Crystal record: DyGd2Pt (Pnma)

The starting structure is that of Dy3Pt (Pnma), with the Dy on one of its sites replaced by Gd.

Method
VASP relaxed the atoms and the lattice in PBE+U, with PBE PAW potentials (Gd, Dy_3, Pt), a 520 eV cutoff, Gaussian smearing of 0.1 eV, U = 6 eV on Gd f and 4×3×4 k-points along the computed cell's own vectors. The spins are collinear and spin–orbit coupling is left out, so no moment has an orbital part. An atom's moment is the part within a sphere round it, so the atoms' moments needn't add up to the cell's. In a test, a search of spin orders like the one below ended with antiparallel spins for three in four known antiferromagnets, and with parallel ones for seven in eight ferromagnets.

Computing times, on virtual CPUs of a shared Intel Xeon server
Method | k-points | Work | Runs | Total CPU time
PBE+U (VASP) | 4×3×4 | 1 cell of 16 atoms, relaxed | 5 | 26 h
A total includes any relaxation, mostly from another method's geometry, and further runs for band edges, spin states, other properties or references, whose cells and meshes can differ.

The 4f electrons of Dy are frozen in the core, as in Dy³⁺, so no computed moment includes theirs. By Hund's rules the free ion has 10 μB, from spin and orbit together, and a crystal's field can lower that. The PBE+U formation energy is against the pure elements, each relaxed by the same method, and has no fitted corrections. In a test on known compounds, such values lay typically 0.05 eV per atom from measured enthalpies, and over 0.18 in one case of ten. It doesn't show whether the crystal is stable against other compounds.

Structure
The crystal is orthorhombic, Pnma (No. 62), with a = 7.150 Å, b = 9.795 Å, c = 6.508 Å. These and the sites are of the conventional cell, and the computed one has 16 atoms.

Element | Site | Position | Spin moment in PBE+U, without the 4f electrons of Dy (μB)
Gd | 8d | 0.1796, 0.0618, 0.1763 | 7.02
Dy | 4c | 0.0300, 1/4, 0.6423 | 0.11
Pt | 4c | 0.3828, 1/4, 0.4477 | −0.02

Results
Net spin moment of the 16-atom cell, without the 4f electrons of Dy: PBE+U gives 60.79 μB
Formation energy: PBE+U gives −0.658 eV/atom
Volume: PBE+U gives 28.49 Å³ per atom

In PBE+U the state given has parallel spins, and no gap or one of under 0.1 eV. Its spins started with sizes of 7 μB on Gd. The crystal was first relaxed from a start with parallel spins, and two other patterns of signs were then tried at that geometry. The first state is the one given. The nearest other had antiparallel spins that cancel, and lay 2 meV per atom of Gd above it. So small a difference leaves the true order open. The relaxation kept the symmetry of the atoms and their starting spins. Any distortions of under 0.02 Å were then averaged out.